Relaxed structures: AlB3N4

One point defect at a time was put into AlB3N4: N vacancy (site 3 of 4); Al vacancy; H interstitial. The perfect cell has 32 atoms. Its lattice was held, and the atoms relaxed.

AlB3N4 (Pm), relaxed in rev-vdW-DF2 (VASP):
{"group": "Pm", "cell": {"a": 4.472, "b": 2.631, "c": 5.221, "beta": 97.41}, "sites": [["Al", "1a", 0.4768, 0, 0.4172], ["B", "1a", 0.979, 0, 0.0075], ["B", "1b", 0.0231, 0.5, 0.5418], ["B", "1b", 0.4675, 0.5, 0.9215], ["N", "1a", 0.3277, 0, 0.0474], ["N", "1a", 0.8872, 0, 0.473], ["N", "1b", 0.3524, 0.5, 0.6222], ["N", "1b", 0.8213, 0.5, 0.9748]]}

A neutral N vacancy (site 3 of 4) in AlB3N4 (Pm), 32-atom cell, spin-polarized, relaxed in rev-vdW-DF2 (VASP):
31
Lattice="3.4378 0 5.4233 -4.4612 5.2616 -0.3034 -4.4612 -5.2616 -0.3034" pbc="T T T"
B -4.571 -2.622 -0.286
N -7.494 0 -0.264
B -4.577 0 -0.309
B -4.571 2.622 -0.286
N -3.064 -2.629 0.022
N -3.067 0 0.036
N -3.064 2.629 0.022
B -0.064 0 0.068
Al -2.779 -2.655 1.956
Al -2.816 0 1.984
Al -2.779 2.655 1.956
Al -6.649 0 2.057
N -1.001 -2.466 2.359
N -1.016 0 2.373
N -1.001 2.466 2.359
B -5.029 -1.51 2.497
B -5.029 1.51 2.497
B -0.381 -1.222 2.731
B -0.381 1.222 2.731
N -3.641 -1.325 2.942
N -3.641 1.325 2.942
N 0.981 -1.272 3.29
N 0.981 1.272 3.29
B -3.364 -1.295 4.574
B -3.364 1.295 4.574
B 1.127 -1.318 4.845
B 1.127 1.318 4.845
N -1.782 -3.95 4.898
N -1.828 -1.309 4.947
N -1.828 1.309 4.947
N -1.782 3.95 4.898

A neutral Al vacancy in AlB3N4 (Pm), 32-atom cell, spin-polarized, relaxed in rev-vdW-DF2 (VASP):
31
Lattice="3.4378 0 5.4233 -4.4612 5.2616 -0.3034 -4.4612 -5.2616 -0.3034" pbc="T T T"
B -4.588 -2.639 -0.273
B -4.588 2.639 -0.273
N -3.073 -2.624 0.023
N -3.073 2.624 0.023
B -4.7 0 0.133
N -3.063 0 0.174
N -5.104 0 1.792
Al -2.697 -2.99 1.949
Al -2.697 2.99 1.949
Al -2.888 0 2.042
N -0.943 -2.593 2.399
B -4.782 -1.394 2.388
N -1.143 0 2.394
B -4.782 1.394 2.388
N -0.943 2.593 2.399
B -0.511 -1.205 2.795
B -0.511 1.205 2.795
N -3.438 -1.528 2.947
N -3.438 1.528 2.947
N 0.869 -0.829 3.331
N 0.869 0.829 3.331
B -3.327 -1.333 4.527
B -3.327 1.333 4.527
N -1.819 -3.956 4.925
N -4.082 0 4.89
N -1.819 3.956 4.925
N -1.836 -1.337 4.99
B 1.097 -1.241 4.981
B 1.097 1.241 4.981
N -1.836 1.337 4.99
B 3.381 0 5.363

A neutral H interstitial in AlB3N4 (Pm), 32-atom cell, relaxed in rev-vdW-DF2 (VASP):
33
Lattice="3.4378 0 5.4233 -4.4612 5.2616 -0.3034 -4.4612 -5.2616 -0.3034" pbc="T T T"
N -7.466 -0.001 -0.301
N -3.002 -2.631 0.011
N -3.004 0.001 0.002
N -2.999 2.631 -0.012
H -5.221 2.631 1.016
Al -7.223 -0.004 1.631
Al -2.862 -2.631 1.945
Al -2.762 0.004 1.935
Al -2.732 2.631 1.936
N -5.45 -0.008 2.051
N -1.03 -2.631 2.348
N -0.953 2.631 2.326
B -4.901 -1.311 2.433
N -0.988 0.008 2.354
B -4.929 1.265 2.512
B -0.44 1.311 2.737
B -0.467 -1.265 2.815
N -3.517 -1.299 2.97
N -3.526 1.324 2.959
N 0.935 -1.324 3.262
N 0.944 1.299 3.274
B -3.278 -1.312 4.523
B -3.283 1.312 4.528
B 1.179 -1.312 4.831
B 1.183 1.312 4.826
N -1.742 -3.947 4.874
N -1.742 -1.315 4.874
N -1.752 1.314 4.877
N -1.752 3.948 4.877
B -1.049 2.631 4.979
B -1.081 -2.631 5.113
B -1.079 0.004 5.097
B 3.382 -0.004 5.4
